Crystal record: TaHfW4Mo2 (P-4m2)

This crystal was derived from TaNbW4Mo2 (P-4m2) by replacing Nb by Hf.

How was it computed?
Our DFT code relaxed the cell in r2SCAN, with our DFT code's soft PAW datasets, plane waves to 500 eV, Gaussian smearing of 0.1 eV. A copy was also relaxed with PBEsol (our DFT code) and the machine-learned potential PET-MAD-S 1.6.

Computing times, on virtual CPUs of a shared Intel Xeon server
Method | k-points | One run
r2SCAN (our DFT code) | 8×8×6 | 3.2 min on 2 CPUs
PBEsol (our DFT code) | 8×8×6 | 4.8 min on 1 CPU
SCAN+rVV10 (VASP) | 8×8×6 | not given
r2SCAN+D3(BJ) (our DFT code) | 8×8×6 | 3.6 min on 1 CPU
HSE06 (our DFT code) | 7×7×5 | 3.8 min on 6 CPUs
PET-MAD-S 1.6 | n/a | 1.4 s on 1 CPU
One run is the wall time to compute the 8-atom cell from scratch, at fixed geometry with those k-points, plus any analysis of its bands, orbitals and charges, which differs between methods.

The resistivity is only the part that phonons cause in a perfect, ordered crystal, by the Boltzmann equation with harmonic phonons and no thermal expansion. In tests, half of 74 compounds measured 1.1 to 2 times r2SCAN's value, or 1.2 to 2.1 times PBEsol's, in part from their defects. A quarter measured more, carbides often several times as much, and a few about a third less than was computed. Spin-orbit coupling is left out, and can matter with Hf or Ta or W: in tests with Ta, W, Re, Ir and Pt, leaving it out put the resistivity 4 to 36% low. The mean over directions is the inverse of the mean conductivity, and is near a polycrystal's value.

Where are the atoms?
Tetragonal, P-4m2 (No. 115), with a = 4.532 Å, c = 6.419 Å
Hf 1c (1/2, 1/2, 1/2)
Mo 2g (1/2, 0, 0.247)
Ta 1a (0, 0, 0)
W 1b (1/2, 1/2, 0), 1d (0, 0, 1/2), 2g (0, 1/2, 0.246)

What does the calculation predict?
Method | Formation energy (eV/atom) | Volume per atom (Å³) | Resistivity from phonons at 300 K (mean over directions), in μΩ cm | Bulk modulus (GPa)
r2SCAN | −0.050 | 16.48 | 5.54 | n/a
PBEsol | −0.065 | 16.20 | 5.02 | 265
PET-MAD-S 1.6 | −0.061 | 16.59 | n/a | 198

It has no band gap in r2SCAN, and the states at the Fermi level are mainly W d and Mo d. It has none in HSE06 either.

What is known of its stability?
At 0 K, r2SCAN finds no imaginary vibration in a supercell of 144 atoms.